Crystal record: Na3LiCu2PAs (Pm)

This crystal was derived from Na4Cu2PAs (Amm2; itself made from Na2CuAs by substitution) by replacing 25% of the Na by Li in an ordered pattern.

We optimised the atoms and lattice with plane-wave PBEsol in GPAW, keeping the symmetry. For comparison we relaxed it with the machine-learned potential PET-MAD-S 1.6.

Computing times, on virtual CPUs of a shared server
Method | k-points | One run
PBEsol (GPAW) | 7×7×7 | 3.8 min on 2 CPUs
PET-MAD-S 1.6 | n/a | under 1 s on 1 CPU
One run is the wall time to compute the 8-atom cell from scratch, at fixed geometry with those k-points, plus any analysis of its bands, orbitals and charges, which differs between methods.

The formation energy's elemental references include orthorhombic P.

Property | Method and value
Band gap (eV) | PBEsol gives 0.36
Formation energy (eV/atom) | PBEsol gives −0.364, PET-MAD-S 1.6 gives −0.483
Volume per atom (Å³) | PBEsol gives 18.84, PET-MAD-S 1.6 gives 18.92
Bulk modulus (GPa) | PET-MAD-S 1.6 gives 34
Harmonic-mean electron mass (m_e) | PBEsol gives 0.248
Harmonic-mean hole mass (m_e) | PBEsol gives 0.51

In PBEsol the gap is indirect; the valence edge is mainly Cu d, P p and As p; the conduction edge is mainly Cu p and Na s.

At 0 K, PET-MAD-S 1.6 finds no imaginary vibration in a supercell of 64 atoms. Its PBEsol energy of mixing from Na4Cu2PAs and Li4Cu2PAs in the Amm2 structure is +21 meV/atom.

The crystal is monoclinic (Pm). Its primitive cell in POSCAR format:
Na3LiCu2PAs
1.0
5.1223 0 0
0 4.3156 3.5266
0 -4.2019 3.3842
Li Na P Cu As
1 3 1 2 1
Direct
0 0.0052 0.6743
0.5 0.9737 0.3201
0.5 0.315 0.9524
0 0.677 0.0319
0.5 0.7796 0.7662
0.2504 0.5144 0.5071
0.7496 0.5144 0.5071
0 0.2207 0.2409